Relaxed structures: CaNiN

In CaNiN, every Ni atom was replaced by Zn, Pd or Pt. Each began in the structure of CaNiN, and the atoms and the lattice relaxed within its symmetry.

CaNiN (P42/mmc), relaxed in optB86b-vdW (VASP):
{"group": "P4_2/mmc", "cell": {"a": 3.541, "c": 6.987}, "sites": [["Ca", "2e", 0, 0, 0.25], ["N", "2c", 0, 0.5, 0], ["Ni", "2b", 0.5, 0.5, 0]]}

CaNiN (P42/mmc), relaxed in r2SCAN-L (VASP):
{"group": "P4_2/mmc", "cell": {"a": 3.545, "c": 7.007}, "sites": [["Ca", "2e", 0, 0, 0.25], ["N", "2c", 0, 0.5, 0], ["Ni", "2b", 0.5, 0.5, 0]]}

CaZnN (P42/mmc), relaxed in PBEsol (our DFT code):
{"group": "P4_2/mmc", "cell": {"a": 3.794, "c": 6.644}, "sites": [["Ca", "2e", 0, 0, 0.25], ["N", "2c", 0, 0.5, 0], ["Zn", "2b", 0.5, 0.5, 0]]}

CaZnN (P42/mmc), relaxed in optB86b-vdW (VASP):
{"group": "P4_2/mmc", "cell": {"a": 3.84, "c": 6.646}, "sites": [["Ca", "2e", 0, 0, 0.25], ["N", "2c", 0, 0.5, 0], ["Zn", "2b", 0.5, 0.5, 0]]}

CaZnN (P42/mmc), relaxed in HSE06 (our DFT code):
{"group": "P4_2/mmc", "cell": {"a": 3.848, "c": 6.741}, "sites": [["Ca", "2e", 0, 0, 0.25], ["N", "2c", 0, 0.5, 0], ["Zn", "2b", 0.5, 0.5, 0]]}

CaPdN (P42/mmc), relaxed in r2SCAN (our DFT code):
{"group": "P4_2/mmc", "cell": {"a": 3.817, "c": 6.845}, "sites": [["Ca", "2e", 0, 0, 0.25], ["N", "2c", 0, 0.5, 0], ["Pd", "2b", 0.5, 0.5, 0]]}

CaPdN (P42/mmc), relaxed in PBEsol (our DFT code):
{"group": "P4_2/mmc", "cell": {"a": 3.788, "c": 6.785}, "sites": [["Ca", "2e", 0, 0, 0.25], ["N", "2c", 0, 0.5, 0], ["Pd", "2b", 0.5, 0.5, 0]]}

CaPdN (P42/mmc), relaxed in optB86b-vdW (VASP):
{"group": "P4_2/mmc", "cell": {"a": 3.816, "c": 6.797}, "sites": [["Ca", "2e", 0, 0, 0.25], ["N", "2c", 0, 0.5, 0], ["Pd", "2b", 0.5, 0.5, 0]]}

CaPdN (P42/mmc), relaxed in HSE06 (our DFT code):
{"group": "P4_2/mmc", "cell": {"a": 3.804, "c": 6.906}, "sites": [["Ca", "2e", 0, 0, 0.25], ["N", "2c", 0, 0.5, 0], ["Pd", "2b", 0.5, 0.5, 0]]}

CaPtN (P42/mmc), relaxed in optB86b-vdW (VASP):
{"group": "P4_2/mmc", "cell": {"a": 3.789, "c": 6.989}, "sites": [["Ca", "2e", 0, 0, 0.25], ["N", "2c", 0, 0.5, 0], ["Pt", "2b", 0.5, 0.5, 0]]}

CaPtN (P42/mmc), relaxed in r2SCAN+rVV10 (our DFT code):
{"group": "P4_2/mmc", "cell": {"a": 3.774, "c": 6.994}, "sites": [["Ca", "2e", 0, 0, 0.25], ["N", "2c", 0, 0.5, 0], ["Pt", "2b", 0.5, 0.5, 0]]}

CaPdN (P42/mmc), held on the lattice of CaNiN, relaxed in r2SCAN (our DFT code):
{"group": "P4_2/mmc", "cell": {"a": 3.524, "c": 7.05}, "sites": [["Ca", "2e", 0, 0, 0.25], ["N", "2c", 0, 0.5, 0], ["Pd", "2b", 0.5, 0.5, 0]]}

CaPdN (P42/mmc), held on the lattice of CaNiN, relaxed in PBEsol (our DFT code):
{"group": "P4_2/mmc", "cell": {"a": 3.509, "c": 6.978}, "sites": [["Ca", "2e", 0, 0, 0.25], ["N", "2c", 0, 0.5, 0], ["Pd", "2b", 0.5, 0.5, 0]]}

CaPdN (P42/mmc), held on the lattice of CaNiN, relaxed in optB86b-vdW (VASP):
{"group": "P4_2/mmc", "cell": {"a": 3.541, "c": 6.986}, "sites": [["Ca", "2e", 0, 0, 0.25], ["N", "2c", 0, 0.5, 0], ["Pd", "2b", 0.5, 0.5, 0]]}

CaPdN (P42/mmc), held on the lattice of CaNiN, relaxed in HSE06 (our DFT code):
{"group": "P4_2/mmc", "cell": {"a": 3.523, "c": 7.081}, "sites": [["Ca", "2e", 0, 0, 0.25], ["N", "2c", 0, 0.5, 0], ["Pd", "2b", 0.5, 0.5, 0]]}
